Relaxed structures: MgCd2ZnSe4

Biaxial strain was applied to MgCd2ZnSe4 in the (001) plane. Positive strain is tensile. The atoms and the rest of the lattice relaxed, so that the only stress is the imposed one.

MgCd2ZnSe4 (I-4), -2.4% biaxial strain in the (001) plane, relaxed in PBE (VASP):
{"group": "I-4", "cell": {"a": 5.887, "c": 12.412}, "sites": [["Cd", "2b", 0, 0, 0.5], ["Cd", "2c", 0, 0.5, 0.25], ["Mg", "2d", 0, 0.5, 0.75], ["Se", "8g", 0.2293, 0.2429, 0.8781], ["Zn", "2a", 0, 0, 0]]}

MgCd2ZnSe4 (I-4), -1.2% biaxial strain in the (001) plane, relaxed in PBE (VASP):
{"group": "I-4", "cell": {"a": 5.959, "c": 12.229}, "sites": [["Cd", "2b", 0, 0, 0.5], ["Cd", "2c", 0, 0.5, 0.25], ["Mg", "2d", 0, 0.5, 0.75], ["Se", "8g", 0.2296, 0.2428, 0.8781], ["Zn", "2a", 0, 0, 0]]}

MgCd2ZnSe4 (I-4), +1.2% biaxial strain in the (001) plane, relaxed in PBE (VASP):
{"group": "I-4", "cell": {"a": 6.104, "c": 11.85}, "sites": [["Cd", "2b", 0, 0, 0.5], ["Cd", "2c", 0, 0.5, 0.25], ["Mg", "2d", 0, 0.5, 0.75], ["Se", "8g", 0.2301, 0.2426, 0.878], ["Zn", "2a", 0, 0, 0]]}

MgCd2ZnSe4 (I-4), +2.4% biaxial strain in the (001) plane, relaxed in PBE (VASP):
{"group": "I-4", "cell": {"a": 6.176, "c": 11.653}, "sites": [["Cd", "2b", 0, 0, 0.5], ["Cd", "2c", 0, 0.5, 0.25], ["Mg", "2d", 0, 0.5, 0.75], ["Se", "8g", 0.2304, 0.2425, 0.878], ["Zn", "2a", 0, 0, 0]]}

MgCd2ZnSe4 (I-4), +2.4% biaxial strain in the (001) plane, other dimensions held, relaxed in PBE (VASP):
{"group": "I-4", "cell": {"a": 6.176, "c": 12.044}, "sites": [["Cd", "2b", 0, 0, 0.5], ["Cd", "2c", 0, 0.5, 0.25], ["Mg", "2d", 0, 0.5, 0.75], ["Se", "8g", 0.2306, 0.2424, 0.8781], ["Zn", "2a", 0, 0, 0]]}
